Relaxed structures: La6PAs5

Shear strain was applied to La6PAs5 between [001] and [010]. The strain is the decrease of the right angle between them, in hundredths of a radian. Indices refer to the conventional cell of the ordered crystal (C2/m). On the cubic axes of the simpler crystal in which P and As aren't told apart, [001] is of the type <211> and [010] is of the type <110>. Only the atoms relaxed in the strained cells.

La6PAs5 (C2/m), relaxed in PBEsol (VASP):
{"group": "C2/m", "cell": {"a": 7.456, "b": 12.913, "c": 7.455, "beta": 109.46}, "sites": [["As", "2a", 0, 0, 0], ["As", "4g", 0, 0.3324, 0], ["As", "4h", 0, 0.1666, 0.5], ["La", "4i", 0.247, 0.5, 0.252], ["La", "8j", 0.2475, 0.3352, 0.748], ["P", "2d", 0, 0.5, 0.5]]}

La6PAs5 (C2/m), relaxed in BEEF-vdW (VASP):
{"group": "C2/m", "cell": {"a": 7.585, "b": 13.136, "c": 7.585, "beta": 109.47}, "sites": [["As", "2a", 0, 0, 0], ["As", "4g", 0, 0.3325, 0], ["As", "4h", 0, 0.1665, 0.5], ["La", "4i", 0.2462, 0.5, 0.2521], ["La", "8j", 0.2472, 0.3352, 0.7482], ["P", "2d", 0, 0.5, 0.5]]}

La6PAs5 (C2/m), +1.5% shear strain between [001] and [010], relaxed in r2SCAN (VASP):
{"group": "P-1", "cell": {"a": 7.547, "b": 7.563, "c": 7.564, "alpha": 70.53, "beta": 60.21, "gamma": 81.14}, "sites": [["As", "1a", 0, 0, 0], ["As", "2i", 0.3332, 0.5, 0.8334], ["As", "2i", 0.3345, 0.0001, 0.3326], ["La", "2i", 0.0001, 0.7481, 0.7471], ["La", "2i", 0.3299, 0.7483, 0.0874], ["La", "2i", 0.33, 0.2517, 0.5828], ["P", "1g", 0, 0.5, 0.5]]}

La6PAs5 (C2/m), +1.5% shear strain between [001] and [010], relaxed in PBEsol (VASP):
{"group": "P-1", "cell": {"a": 7.44, "b": 7.455, "c": 7.456, "alpha": 70.54, "beta": 60.21, "gamma": 81.14}, "sites": [["As", "1a", 0, 0, 0], ["As", "2i", 0.3332, 0.5, 0.8334], ["As", "2i", 0.3351, 0.0001, 0.3324], ["La", "2i", 0.0001, 0.748, 0.7469], ["La", "2i", 0.3296, 0.748, 0.0877], ["La", "2i", 0.3297, 0.252, 0.5827], ["P", "1g", 0, 0.5, 0.5]]}

La6PAs5 (C2/m), +1.5% shear strain between [001] and [010], relaxed in BEEF-vdW (VASP):
{"group": "P-1", "cell": {"a": 7.568, "b": 7.585, "c": 7.585, "alpha": 70.53, "beta": 60.21, "gamma": 81.14}, "sites": [["As", "1a", 0, 0, 0], ["As", "2i", 0.3331, 0.5, 0.8335], ["As", "2i", 0.3349, 0.0001, 0.3324], ["La", "2i", 0.0002, 0.748, 0.7462], ["La", "2i", 0.3295, 0.7481, 0.0881], ["La", "2i", 0.3296, 0.2518, 0.5825], ["P", "1g", 0, 0.5, 0.5]]}

La6PAs5 (C2/m), +3% shear strain between [001] and [010], relaxed in r2SCAN (VASP):
{"group": "P-1", "cell": {"a": 7.531, "b": 7.564, "c": 7.564, "alpha": 70.53, "beta": 60.43, "gamma": 81.88}, "sites": [["As", "1a", 0, 0, 0], ["As", "2i", 0.3332, 0.5, 0.8334], ["As", "2i", 0.3345, 0.0002, 0.3325], ["La", "2i", 0.0002, 0.7481, 0.7471], ["La", "2i", 0.3299, 0.7483, 0.0875], ["La", "2i", 0.33, 0.2517, 0.5828], ["P", "1g", 0, 0.5, 0.5]]}

La6PAs5 (C2/m), +3% shear strain between [001] and [010], relaxed in PBEsol (VASP):
{"group": "P-1", "cell": {"a": 7.424, "b": 7.456, "c": 7.456, "alpha": 70.54, "beta": 60.43, "gamma": 81.88}, "sites": [["As", "1a", 0, 0, 0], ["As", "2i", 0.3331, 0.5, 0.8334], ["As", "2i", 0.3351, 0.0002, 0.3323], ["La", "2i", 0.0002, 0.748, 0.7468], ["La", "2i", 0.3296, 0.748, 0.0878], ["La", "2i", 0.3297, 0.252, 0.5827], ["P", "1g", 0, 0.5, 0.5]]}

La6PAs5 (C2/m), +3% shear strain between [001] and [010], relaxed in BEEF-vdW (VASP):
{"group": "P-1", "cell": {"a": 7.552, "b": 7.585, "c": 7.585, "alpha": 70.53, "beta": 81.88, "gamma": 60.43}, "sites": [["As", "1a", 0, 0, 0], ["As", "2i", 0.333, 0.8335, 0.5], ["As", "2i", 0.3349, 0.3323, 0.0003], ["La", "2i", 0.0003, 0.7461, 0.748], ["La", "2i", 0.3294, 0.0882, 0.7481], ["La", "2i", 0.3297, 0.5825, 0.2518], ["P", "1g", 0, 0.5, 0.5]]}

La6PAs5 (C2/m), +4.5% shear strain between [001] and [010], relaxed in r2SCAN (VASP):
{"group": "P-1", "cell": {"a": 7.515, "b": 7.564, "c": 7.565, "alpha": 70.52, "beta": 82.61, "gamma": 60.65}, "sites": [["As", "1a", 0, 0, 0], ["As", "2i", 0.3332, 0.8334, 0.5], ["As", "2i", 0.3345, 0.3325, 0.0003], ["La", "2i", 0.0003, 0.7471, 0.7481], ["La", "2i", 0.3298, 0.0876, 0.7482], ["La", "2i", 0.3301, 0.5828, 0.2517], ["P", "1g", 0, 0.5, 0.5]]}

La6PAs5 (C2/m), +4.5% shear strain between [001] and [010], relaxed in PBEsol (VASP):
{"group": "P-1", "cell": {"a": 7.409, "b": 7.457, "c": 7.457, "alpha": 70.53, "beta": 82.62, "gamma": 60.65}, "sites": [["As", "1a", 0, 0, 0], ["As", "2i", 0.3331, 0.8334, 0.5], ["As", "2i", 0.3351, 0.3322, 0.0004], ["La", "2i", 0.0004, 0.7468, 0.748], ["La", "2i", 0.3295, 0.0879, 0.748], ["La", "2i", 0.3298, 0.5827, 0.252], ["P", "1g", 0, 0.5, 0.5]]}

La6PAs5 (C2/m), +4.5% shear strain between [001] and [010], relaxed in BEEF-vdW (VASP):
{"group": "P-1", "cell": {"a": 7.537, "b": 7.586, "c": 7.587, "alpha": 70.52, "beta": 82.61, "gamma": 60.65}, "sites": [["As", "1a", 0, 0, 0], ["As", "2i", 0.333, 0.8335, 0.4999], ["As", "2i", 0.335, 0.3322, 0.0004], ["La", "2i", 0.0005, 0.746, 0.748], ["La", "2i", 0.3293, 0.0884, 0.748], ["La", "2i", 0.3297, 0.5825, 0.2517], ["P", "1g", 0, 0.5, 0.5]]}
